Relaxed structures: LaLuO3

In LaLuO3, every O atom was replaced by S or Se. Each began in the structure of LaLuO3, and the atoms and the lattice relaxed within its symmetry.

LaLuS3 (C2/m), unstable to distortion according to a learned potential, relaxed in PBEsol (VASP):
{"group": "C2/m", "cell": {"a": 15.77, "b": 4.479, "c": 7.557, "beta": 117.46}, "sites": [["La", "4i", 0.1164, 0.5, 0.2866], ["Lu", "4i", 0.1247, 0, 0.7948], ["S", "2a", 0, 0, 0], ["S", "2d", 0, 0.5, 0.5], ["S", "4i", 0.1766, 0.5, 0.9879], ["S", "4i", 0.1797, 0, 0.5274]]}

LaLuSe3 (C2/m), relaxed in PBEsol (VASP):
{"group": "C2/m", "cell": {"a": 18.397, "b": 4.248, "c": 7.58, "beta": 113.56}, "sites": [["La", "4i", 0.1261, 0.5, 0.285], ["Lu", "4i", 0.0911, 0, 0.7634], ["Se", "2a", 0, 0, 0], ["Se", "2d", 0, 0.5, 0.5], ["Se", "4i", 0.1699, 0.5, 0.9668], ["Se", "4i", 0.1856, 0, 0.5636]]}
